Crystal record: Sr2MnCrO6 (P4/mmm)

This crystal was derived from Sr2MnCoO6 (P4/mmm; itself made from SrFeO3 by substitution) by replacing Co by Cr.

We optimised the atoms and lattice with plane-wave PBE in VASP, keeping the symmetry. For comparison we relaxed it with the machine-learned potential PET-OMat-S.

Computing times, on virtual CPUs of a shared server
Method | k-points | One run
PBE (VASP) | 9×9×5 | 94 s on 6 CPUs
PET-OMat-S | n/a | under 1 s on 1 CPU
One run is the wall time to compute the 10-atom cell from scratch, at fixed geometry with those k-points, plus any analysis of its bands, orbitals and charges, which differs between methods.

The density of states is a broadened average over interpolated bands, and can be 20% or more from the value at the Fermi level itself. PBE often misses the gap of magnetic compounds like this one. The formation energy's elemental references include antiferromagnetic fcc Mn. The spins were started parallel, and another order may lie lower.

The crystal is tetragonal (P4/mmm). Its primitive cell in POSCAR format:
Sr2MnCrO6
1.0
3.8352 0 0
0 0 -3.8352
0 7.7484 0
O Mn Cr Sr
6 1 1 2
Direct
0.5 0.5 0.7501
0 0.5 0
0.5 0 0
0.5 0.5 0.2499
0 0.5 0.5
0.5 0 0.5
0.5 0.5 0
0.5 0.5 0.5
0 0 0.7558
0 0 0.2442

At 0 K, PET-OMat-S finds it unstable, with imaginary vibration in a supercell of 40 atoms (down to 448i cm⁻¹).

Property | PBE | PET-OMat-S
Formation energy (eV/atom) | −2.322 | n/a
Spin moment per atom (μB) | 0.50 | n/a
Volume per atom (Å³) | 11.40 | 11.59
Bulk modulus (GPa) | n/a | 141
Density of states at E_F (states/eV per atom) | 0.42 | n/a

It has no band gap in PBE, and the states at the Fermi level are mainly Cr d and O p.